In3Al2GaP3As3 (Cm)

In3Al2GaP3As3 was built from InAlPAs (R3m; itself made from InAs by substitution) by replacing 33.3% of the Al by Ga in an ordered pattern.

How was it computed?
PBEsol: plane-wave DFT (our DFT code), gave the structure
HSEsol: hybrid DFT (our DFT code), at the PBEsol geometry
PET-OMAD-S: machine-learned potential, relaxed for itself

Computing times, on virtual CPUs of a shared Intel Xeon (Granite Rapids) server
Method | k-points | One run
PBEsol (our DFT code) | 4×4×4 | 3.1 min on 1 CPU
SCAN (GPAW) | 4×4×4 | not given
HSEsol (our DFT code) | 2×2×2 | 4.2 min on 1 CPU
PET-OMAD-S | n/a | under 1 s on 1 CPU
One run is the wall time to compute the 12-atom cell from scratch, at fixed geometry with those k-points, plus any analysis of its bands, orbitals and charges, which differs between methods.

The formation energy's elemental references include orthorhombic P.

What does the calculation predict?
Property | Method and value
Band gap (eV) | PBEsol gives 0.49, HSEsol gives 1.26
Formation energy (eV/atom) | PBEsol gives −0.281, PET-OMAD-S gives −0.280
Volume per atom (Å³) | PBEsol gives 24.03, PET-OMAD-S gives 24.07
Bulk modulus (GPa) | PBEsol gives 68, PET-OMAD-S gives 65
Harmonic-mean electron mass (m_e) | PBEsol gives 0.067
Harmonic-mean hole mass (m_e) | PBEsol gives 0.13

In PBEsol the gap is direct in this ordered cell; the valence edge is mainly As p. The tight-binding model GFN1-xTB has no result, as it failed a test of convergence.

What is known of its stability?
At 0 K, PBEsol finds no imaginary vibration at the zone centre.

Where are the atoms?
The crystal is monoclinic (Cm). Its primitive cell in extended XYZ format, in Å:
12
Lattice="-6.106 -3.5253 -0.0004 0 7.0506 -0.0004 2.0347 -1.1747 -6.6986" pbc="T T T"
Ga -2.035 1.175 -0.797
Al -4.07 -2.35 -0.784
Al 0 4.7 -0.784
P -0.003 0.002 -0.103
P -2.035 3.522 -0.103
P -4.068 0.001 -0.103
As -2.037 1.176 -3.238
As -4.07 -2.349 -3.224
As 0 4.699 -3.224
In -4.077 2.354 -4.256
In 0.003 2.35 -4.255
In -2.034 -1.178 -4.255